Relaxed structures: HgO

In HgO, one O atom in 12 was replaced by Ge or Se. All runs used one cell of 24 atoms, in which the atoms and the lattice relaxed.

HgO (P3221), relaxed in vdW-DF2 (VASP):
{"group": "P3_221", "cell": {"a": 3.796, "c": 9.13}, "sites": [["Hg", "3a", 0, 0.7624, "1/3"], ["O", "3b", 0, 0.45, "5/6"]]}

Ge substituting for O in HgO (P3221), 1 in 12, relaxed in HSE06+D3 (VASP):
24
Lattice="7.8961 0 0 -3.948 6.2223 0.0605 0 0.0851 8.9571" pbc="T T T"
Hg 5.631 2.474 0.185
O 0.459 3.11 1.385
Ge 1.956 0.014 1.493
O 6.175 0.014 1.493
O 4.407 3.14 1.661
Hg 1.683 3.776 2.861
Hg 7.296 0.773 3.044
Hg 3.649 0.851 3.094
Hg -2.406 3.873 3.207
O 2.924 4.419 4.327
O 0.527 1.53 4.579
O 5.018 1.516 4.575
O -1.266 4.648 4.672
Hg 2.844 3.1 5.879
Hg 0.664 0.057 5.971
Hg 5.023 0.057 5.971
Hg -1.104 3.235 6.124
O 2.682 1.687 7.331
O 1.07 4.819 7.428
O 4.475 4.806 7.424
O -1.024 1.917 7.677
Hg 1.542 2.463 8.796
Hg -0.3 5.484 8.909
Hg 3.348 5.563 8.959

Ge substituting for O in HgO (P3221), 1 in 12, relaxed in rev-vdW-DF2 (VASP):
24
Lattice="7.61 0 0 -3.805 6.1981 0.007 0 0.0081 8.8906" pbc="T T T"
Hg 5.318 2.39 0.105
O 0.267 3.046 1.387
Ge 1.727 0.001 1.482
O 5.772 0.001 1.482
O 4.072 3.155 1.584
Hg 1.513 3.811 2.866
Hg 6.962 0.811 3.042
Hg 3.428 0.884 3.091
Hg -2.343 3.876 3.114
O 2.843 4.482 4.303
O -1.053 4.622 4.533
O 0.639 1.549 4.551
O 4.898 1.564 4.565
Hg 2.868 3.059 5.846
Hg 0.797 0.005 5.927
Hg 4.93 0.005 5.927
Hg -0.937 3.15 6.016
O 2.752 1.587 7.329
O 1.093 4.645 7.296
O 4.444 4.66 7.31
O -0.962 1.727 7.558
Hg 1.462 2.332 8.747
Hg -0.377 5.325 8.77
Hg 3.157 5.398 8.82

Ge substituting for O in HgO (P3221), 1 in 12, relaxed in r2SCAN+D3(BJ) (VASP):
24
Lattice="7.5459 0 0 -3.773 6.135 0.0156 0 0.0204 8.8384" pbc="T T T"
Hg 5.272 2.368 0.112
O 0.271 3.017 1.376
Ge 1.745 0.003 1.473
O 5.734 0.003 1.473
O 4.044 3.125 1.586
Hg 1.499 3.774 2.85
Hg 6.917 0.803 3.018
Hg 3.413 0.877 3.07
Hg -2.317 3.846 3.101
O 2.807 4.445 4.284
O 0.628 1.542 4.525
O 4.844 1.559 4.538
O -1.045 4.581 4.516
Hg 2.83 3.035 5.81
Hg 0.779 0.014 5.892
Hg 4.87 0.014 5.892
Hg -0.943 3.127 5.991
O 2.728 1.581 7.284
O 1.071 4.603 7.262
O 4.401 4.62 7.275
O -0.966 1.717 7.517
Hg 1.455 2.316 8.699
Hg -0.36 5.285 8.731
Hg 3.144 5.359 8.782

Ge substituting for O in HgO (P3221), 1 in 12, relaxed in vdW-DF2 (VASP):
24
Lattice="8.1224 0 0 -4.0612 6.4627 -0.0138 0 -0.0216 9.277" pbc="T T T"
Hg 5.757 2.551 0.119
O 0.405 3.181 1.443
Ge 1.953 -0.004 1.546
O 6.281 -0.004 1.546
O 4.466 3.274 1.636
Hg 1.696 3.905 2.959
Hg 3.724 0.835 3.237
Hg 7.445 0.793 3.176
Hg 5.616 3.973 3.269
O 3.035 4.56 4.452
O 0.593 1.536 4.739
O 5.216 1.534 4.762
O -1.271 4.762 4.772
Hg 2.98 3.162 6.072
Hg 0.765 -0.014 6.185
Hg 5.226 -0.014 6.185
Hg -1.081 3.272 6.284
O 2.791 1.672 7.583
O 1.155 4.9 7.593
O 4.655 4.898 7.617
O -1.027 1.874 7.904
Hg 1.555 2.461 9.086
Hg -0.338 5.599 9.119
Hg 3.384 5.641 9.179

Ge substituting for O in HgO (P3221), 1 in 12, relaxed in LDA (SIESTA):
24
Lattice="6.9626 0 0 -3.4813 5.9838 -0.0087 0 -0.0135 8.5074" pbc="T T T"
Hg 4.657 2.067 0.071
O -0.057 2.945 1.281
Ge 1.347 -0.002 1.418
O 4.946 -0.002 1.418
O 3.425 3.034 1.546
Hg 1.176 3.912 2.756
Hg 6.313 0.967 2.898
Hg 2.988 1.009 2.989
Hg -2.225 3.847 3.025
O 2.592 4.636 4.202
O 4.596 1.724 4.283
O -0.713 4.614 4.344
O 0.891 1.66 4.379
Hg 2.815 2.99 5.587
Hg 1.05 -0.009 5.672
Hg 4.644 -0.009 5.672
Hg -0.667 2.976 5.748
O 2.769 1.351 6.991
O 4.373 4.306 6.955
O 6.073 1.33 7.133
O 1.115 4.242 7.052
Hg 1.256 2.119 8.31
Hg -0.493 4.957 8.345
Hg 2.831 4.999 8.436

Se substituting for O in HgO (P3221), 1 in 12, relaxed in HSE06+D3 (VASP) (doubtful: two programs disagree under rev-vdW-DF2):
24
Lattice="7.7298 0 0 -3.8649 6.443 -0.0756 0 -0.1043 8.9864" pbc="T T T"
Hg 5.423 2.504 0.142
O 0.379 3.373 1.227
Se 2.004 -0.017 1.498
O 6.035 -0.017 1.498
O 4.244 3.035 1.693
Hg 1.558 3.905 2.778
Hg 7.162 0.677 3.06
Hg 3.608 0.812 3.106
Hg -2.335 3.879 3.155
O 2.747 4.484 4.307
O 0.65 1.349 4.538
O 4.921 1.371 4.573
O -1.184 4.611 4.66
Hg 2.721 3.103 5.797
Hg 0.737 -0.07 5.991
Hg 4.88 -0.07 5.991
Hg -1.144 3.201 6.11
O 2.681 1.693 7.246
O 1.056 4.933 7.333
O 4.515 4.955 7.368
O -1.118 1.82 7.599
Hg 1.53 2.425 8.751
Hg -0.257 5.492 8.8
Hg 3.297 5.627 8.846

Se substituting for O in HgO (P3221), 1 in 12, relaxed in rev-vdW-DF2 (VASP) (doubtful: two programs disagree under rev-vdW-DF2):
24
Lattice="7.523 0 0 -3.7615 6.3712 -0.0828 0 -0.1145 8.8857" pbc="T T T"
Hg 5.197 2.404 0.069
O 0.199 3.295 1.281
Se 1.803 -0.019 1.481
O 5.733 -0.019 1.481
O 3.961 3.038 1.598
Hg 1.435 3.929 2.81
Hg 6.912 0.766 3.035
Hg 3.425 0.874 3.097
Hg -2.311 3.88 3.059
O 2.744 4.549 4.287
O 0.729 1.43 4.495
O 4.825 1.46 4.54
O -1.017 4.596 4.53
Hg 2.789 3.093 5.777
Hg 0.844 -0.076 5.924
Hg 4.819 -0.076 5.924
Hg -0.973 3.126 5.988
O 2.745 1.622 7.235
O 1.064 4.759 7.225
O 4.491 4.788 7.27
O -1.017 1.67 7.477
Hg 1.451 2.339 8.706
Hg -0.337 5.345 8.668
Hg 3.151 5.452 8.73

Se substituting for O in HgO (P3221), 1 in 12, relaxed in r2SCAN+D3(BJ) (VASP) (doubtful: two programs disagree under rev-vdW-DF2):
24
Lattice="7.446 0 0 -3.723 6.2967 -0.0934 0 -0.1284 8.8566" pbc="T T T"
Hg 5.145 2.387 0.07
O 0.202 3.244 1.264
Se 1.808 -0.021 1.476
O 5.674 -0.021 1.476
O 3.925 3.009 1.595
Hg 1.422 3.867 2.788
Hg 6.843 0.743 3.024
Hg 3.398 0.85 3.091
Hg -2.28 3.821 3.054
O 2.708 4.488 4.263
O 0.722 1.398 4.475
O 4.765 1.441 4.533
O -1.003 4.532 4.516
Hg 2.753 3.047 5.745
Hg 0.827 -0.086 5.904
Hg 4.755 -0.086 5.904
Hg -0.97 3.078 5.97
O 2.72 1.593 7.199
O 1.042 4.685 7.182
O 4.445 4.728 7.24
O -1.015 1.637 7.452
Hg -0.325 5.276 8.624
Hg 1.443 2.305 8.662
Hg 3.12 5.383 8.692

Se substituting for O in HgO (P3221), 1 in 12, relaxed in vdW-DF2 (VASP):
24
Lattice="7.9589 0 0 -3.9795 6.6662 -0.0962 0 -0.1335 9.262" pbc="T T T"
Hg 5.553 2.559 0.091
O 0.324 3.478 1.306
Se 2.014 -0.022 1.544
O 6.164 -0.022 1.544
O 4.303 3.144 1.685
Hg 1.574 4.063 2.9
Hg 7.346 0.738 3.161
Hg 3.682 0.854 3.22
Hg 5.53 4.01 3.206
O 2.868 4.666 4.455
O 0.696 1.427 4.688
O 5.084 1.439 4.723
O -1.18 4.765 4.75
Hg 2.865 3.206 5.999
Hg 0.815 -0.089 6.175
Hg 5.061 -0.089 6.175
Hg -1.114 3.282 6.254
O 2.8 1.724 7.503
O 1.105 5.049 7.53
O 4.675 5.061 7.565
O -1.112 1.822 7.798
Hg 1.55 2.478 9.047
Hg -0.297 5.634 9.033
Hg 3.367 5.75 9.092

Se substituting for O in HgO (P3221), 1 in 12, relaxed in LDA (SIESTA):
24
Lattice="7.0195 0 0 -3.5097 6.0877 -0.0149 0 -0.0204 8.4331" pbc="T T T"
Hg 4.707 2.094 0.043
O -0.091 3.093 1.322
Se 1.47 -0.003 1.406
O 5.092 -0.003 1.406
O 3.419 2.988 1.474
Hg 1.197 3.987 2.753
Hg 6.36 1.021 2.853
Hg 4.757 3.858 2.946
Hg 3.051 1.049 3.006
O 2.663 4.653 4.146
O 0.889 1.61 4.272
O 4.591 1.678 4.328
O -0.764 4.611 4.312
Hg 2.812 3.057 5.546
Hg 1.042 -0.014 5.622
Hg 4.641 -0.014 5.622
Hg -0.698 3.004 5.683
O 2.746 1.45 6.918
O 1.081 4.382 6.902
O 4.399 4.45 6.958
O 6.172 1.407 7.083
Hg -0.459 5.011 8.223
Hg 1.247 2.202 8.283
Hg 2.851 5.04 8.376
